Relaxed structures: InGaAl2Sb4

In InGaAl2Sb4, one Ga atom in 4 (site 2 of 2) was replaced by Zn or Ge. All runs used one cell of 32 atoms, in which the atoms and the lattice relaxed.

InGaAl2Sb4 (Amm2), relaxed in r2SCAN:
{"group": "Amm2", "cell": {"a": 4.427, "b": 8.868, "c": 24.961}, "sites": [["Al", "4d", 0, 0.2394, 0.5], ["Al", "4d", 0, 0.2497, 0.7499], ["Ga", "2b", 0.5, 0, 0.3726], ["Ga", "2b", 0.5, 0, 0.6269], ["In", "2b", 0.5, 0, 0.1225], ["In", "2b", 0.5, 0, 0.8774], ["Sb", "2a", 0, 0, 0.1908], ["Sb", "2a", 0, 0, 0.4336], ["Sb", "2a", 0, 0, 0.6881], ["Sb", "2a", 0, 0, 0.946], ["Sb", "4e", 0.5, 0.2345, 0.5606], ["Sb", "4e", 0.5, 0.2442, 0.3106]]}

InGaAl2Sb4 (Amm2), relaxed in PBEsol:
{"group": "Amm2", "cell": {"a": 4.412, "b": 8.836, "c": 24.831}, "sites": [["Al", "4d", 0, 0.239, 0.5], ["Al", "4d", 0, 0.2495, 0.7499], ["Ga", "2b", 0.5, 0, 0.3726], ["Ga", "2b", 0.5, 0, 0.6271], ["In", "2b", 0.5, 0, 0.1223], ["In", "2b", 0.5, 0, 0.8774], ["Sb", "2a", 0, 0, 0.1906], ["Sb", "2a", 0, 0, 0.4334], ["Sb", "2a", 0, 0, 0.6881], ["Sb", "2a", 0, 0, 0.946], ["Sb", "4e", 0.5, 0.2344, 0.5607], ["Sb", "4e", 0.5, 0.2444, 0.3107]]}

InGaAl2Sb4 (Amm2), relaxed in HSE06:
{"group": "Amm2", "cell": {"a": 4.42, "b": 8.852, "c": 24.992}, "sites": [["Al", "4d", 0, 0.2398, 0.5], ["Al", "4d", 0, 0.2498, 0.7499], ["Ga", "2b", 0.5, 0, 0.3728], ["Ga", "2b", 0.5, 0, 0.6268], ["In", "2b", 0.5, 0, 0.1226], ["In", "2b", 0.5, 0, 0.8772], ["Sb", "2a", 0, 0, 0.1908], ["Sb", "2a", 0, 0, 0.4339], ["Sb", "2a", 0, 0, 0.6882], ["Sb", "2a", 0, 0, 0.9457], ["Sb", "4e", 0.5, 0.2351, 0.5606], ["Sb", "4e", 0.5, 0.2443, 0.3106]]}

Zn substituting for Ga (site 2 of 2) in InGaAl2Sb4 (Amm2), 1 in 4, relaxed in r2SCAN:
32
Lattice="8.817 0 0 0 -8.8215 0 4.4085 -4.4108 -12.5625" pbc="T T T"
Sb 11.021 -10.892 -11.059
Sb 11.021 -6.751 -11.059
Sb 6.613 -10.904 -11.025
Sb 6.613 -6.739 -11.025
In 6.613 -4.411 -9.457
In 11.021 -4.411 -9.499
Ga 6.613 -8.822 -9.372
Ga 11.021 -8.822 -9.394
Sb 4.397 -8.822 -7.853
Sb 8.828 -8.822 -7.853
Sb 4.395 -4.411 -7.751
Sb 8.831 -4.411 -7.751
Al 4.418 -11.008 -6.27
Al 8.807 -11.008 -6.27
Al 4.418 -6.635 -6.27
Al 8.807 -6.635 -6.27
Sb 6.613 -6.527 -4.759
Sb 6.613 -2.295 -4.759
Sb 2.204 -6.552 -4.747
Sb 2.204 -2.269 -4.747
Zn 6.613 -4.411 -3.171
In 2.204 -8.822 -3.085
In 6.613 -8.822 -3.132
Ga 2.204 -4.411 -3.146
Sb 4.432 -4.411 -1.68
Sb 8.794 -4.411 -1.68
Sb 4.421 -8.822 -1.366
Sb 8.805 -8.822 -1.366
Al 0.015 -6.504 -0.014
Al 4.394 -6.504 -0.014
Al 0.015 -2.318 -0.014
Al 4.394 -2.318 -0.014

Zn substituting for Ga (site 2 of 2) in InGaAl2Sb4 (Amm2), 1 in 4, relaxed in PBEsol:
32
Lattice="8.778 0 0 0 -8.7867 0 4.389 -4.3933 -12.5018" pbc="T T T"
Sb 6.583 -10.86 -10.969
Sb 10.972 -10.848 -11.006
Sb 6.583 -6.713 -10.969
Sb 10.972 -6.726 -11.006
In 10.972 -4.393 -9.459
In 6.583 -4.393 -9.411
Ga 6.583 -8.787 -9.322
Ga 10.972 -8.787 -9.346
Sb 4.377 -8.787 -7.816
Sb 8.79 -8.787 -7.816
Sb 4.373 -4.393 -7.714
Sb 8.794 -4.393 -7.714
Al 4.4 -10.962 -6.238
Al 8.767 -10.962 -6.238
Al 4.4 -6.612 -6.238
Al 8.767 -6.612 -6.238
Sb 2.194 -6.527 -4.721
Sb 6.583 -6.494 -4.726
Sb 2.194 -2.259 -4.721
Sb 6.583 -2.293 -4.726
Zn 6.583 -4.393 -3.159
In 2.194 -8.787 -3.067
In 6.583 -8.787 -3.122
Ga 2.194 -4.393 -3.131
Sb 4.419 -4.393 -1.684
Sb 8.748 -4.393 -1.684
Sb 4.404 -8.787 -1.358
Sb 8.763 -8.787 -1.358
Al 0.016 -6.473 -0.017
Al 4.373 -6.473 -0.017
Al 0.016 -2.313 -0.017
Al 4.373 -2.313 -0.017

Zn substituting for Ga (site 2 of 2) in InGaAl2Sb4 (Amm2), 1 in 4, relaxed in HSE06:
32
Lattice="8.8152 0 0 0 -8.8067 0 4.4076 -4.4034 -12.5723" pbc="T T T"
Sb 11.019 -10.88 -11.071
Sb 11.019 -6.733 -11.071
Sb 6.611 -10.893 -11.031
Sb 6.611 -6.721 -11.031
In 6.611 -4.403 -9.457
In 11.019 -4.403 -9.504
Ga 6.611 -8.807 -9.38
Ga 11.019 -8.807 -9.408
Sb 4.394 -8.807 -7.861
Sb 8.828 -8.807 -7.861
Sb 4.393 -4.403 -7.759
Sb 8.83 -4.403 -7.759
Al 4.413 -10.989 -6.278
Al 8.81 -10.989 -6.278
Al 4.413 -6.625 -6.278
Al 8.81 -6.625 -6.278
Sb 2.204 -6.543 -4.753
Sb 6.611 -6.524 -4.777
Sb 2.204 -2.264 -4.753
Sb 6.611 -2.283 -4.777
Zn 6.611 -4.403 -3.16
In 2.204 -8.807 -3.093
In 6.611 -8.807 -3.128
Ga 2.204 -4.403 -3.146
Sb 4.422 -4.403 -1.666
Sb 8.801 -4.403 -1.666
Sb 4.416 -8.807 -1.374
Sb 8.806 -8.807 -1.374
Al 0.017 -6.499 -0.01
Al 4.391 -6.499 -0.01
Al 0.017 -2.308 -0.01
Al 4.391 -2.308 -0.01

Ge substituting for Ga (site 2 of 2) in InGaAl2Sb4 (Amm2), 1 in 4, relaxed in r2SCAN:
32
Lattice="8.902 0 0 0 -8.8793 0 4.451 -4.4396 -12.4861" pbc="T T T"
Al 4.462 -11.01 -12.478
Al 8.891 -11.01 -12.478
Al 4.462 -6.749 -12.478
Al 8.891 -6.749 -12.478
Sb 6.677 -10.968 -10.959
Sb 11.128 -10.961 -10.988
Sb 6.677 -6.79 -10.959
Sb 11.128 -6.798 -10.988
In 6.677 -4.44 -9.407
In 11.128 -4.44 -9.434
Ga 6.677 -8.879 -9.312
Ga 11.128 -8.879 -9.328
Sb 4.448 -8.879 -7.798
Sb 8.905 -8.879 -7.798
Sb 4.445 -4.44 -7.719
Sb 8.908 -4.44 -7.719
Al 4.442 -11.093 -6.251
Al 8.911 -11.093 -6.251
Al 4.442 -6.665 -6.251
Al 8.911 -6.665 -6.251
Sb 6.677 -6.651 -4.754
Sb 6.677 -2.229 -4.754
Sb 2.226 -6.615 -4.737
Sb 2.226 -2.265 -4.737
Ga 2.226 -4.44 -3.207
Ge 6.677 -4.44 -3.158
In 2.226 -8.879 -3.064
In 6.677 -8.879 -3.032
Sb 4.38 -4.44 -1.643
Sb 8.973 -4.44 -1.643
Sb 4.44 -8.879 -1.349
Sb 8.913 -8.879 -1.349

Ge substituting for Ga (site 2 of 2) in InGaAl2Sb4 (Amm2), 1 in 4, relaxed in PBEsol:
32
Lattice="8.8706 0 0 0 -8.8501 0 4.4353 -4.4251 -12.4179" pbc="T T T"
Al 4.443 -10.969 -12.41
Al 8.863 -10.969 -12.41
Al 4.443 -6.731 -12.41
Al 8.863 -6.731 -12.41
Sb 6.653 -10.926 -10.901
Sb 11.088 -10.921 -10.922
Sb 6.653 -6.775 -10.901
Sb 11.088 -6.779 -10.922
In 6.653 -4.425 -9.37
In 11.088 -4.425 -9.387
Ga 6.653 -8.85 -9.255
Ga 11.088 -8.85 -9.264
Sb 4.436 -8.85 -7.752
Sb 8.87 -8.85 -7.752
Sb 4.433 -4.425 -7.684
Sb 8.873 -4.425 -7.684
Al 4.428 -11.058 -6.217
Al 8.878 -11.058 -6.217
Al 4.428 -6.642 -6.217
Al 8.878 -6.642 -6.217
Sb 2.218 -6.597 -4.711
Sb 6.653 -6.628 -4.721
Sb 2.218 -2.253 -4.711
Sb 6.653 -2.222 -4.721
Ga 2.218 -4.425 -3.199
Ge 6.653 -4.425 -3.143
In 2.218 -8.85 -3.045
In 6.653 -8.85 -3.007
Sb 4.37 -4.425 -1.644
Sb 8.936 -4.425 -1.644
Sb 4.423 -8.85 -1.337
Sb 8.883 -8.85 -1.337

Ge substituting for Ga (site 2 of 2) in InGaAl2Sb4 (Amm2), 1 in 4, relaxed in HSE06:
32
Lattice="8.8825 0 0 0 -8.8594 0 4.4412 -4.4297 -12.509" pbc="T T T"
Al 4.454 -10.989 -12.5
Al 8.87 -10.989 -12.5
Al 4.454 -6.73 -12.5
Al 8.87 -6.73 -12.5
Sb 6.662 -10.951 -10.978
Sb 11.103 -10.942 -11.01
Sb 6.662 -6.767 -10.978
Sb 11.103 -6.777 -11.01
Ga 11.103 -8.859 -9.351
In 6.662 -4.43 -9.416
In 11.103 -4.43 -9.449
Ga 6.662 -8.859 -9.332
Sb 4.436 -8.859 -7.813
Sb 8.888 -8.859 -7.813
Sb 4.434 -4.43 -7.732
Sb 8.89 -4.43 -7.732
Al 4.433 -11.067 -6.263
Al 8.891 -11.067 -6.263
Al 4.433 -6.652 -6.263
Al 8.891 -6.652 -6.263
Sb 6.662 -6.635 -4.764
Sb 6.662 -2.225 -4.764
Sb 2.221 -6.604 -4.746
Sb 2.221 -2.256 -4.746
Ga 2.221 -4.43 -3.213
Ge 6.662 -4.43 -3.159
In 2.221 -8.859 -3.07
In 6.662 -8.859 -3.043
Sb 4.369 -4.43 -1.636
Sb 8.955 -4.43 -1.636
Sb 4.432 -8.859 -1.359
Sb 8.892 -8.859 -1.359
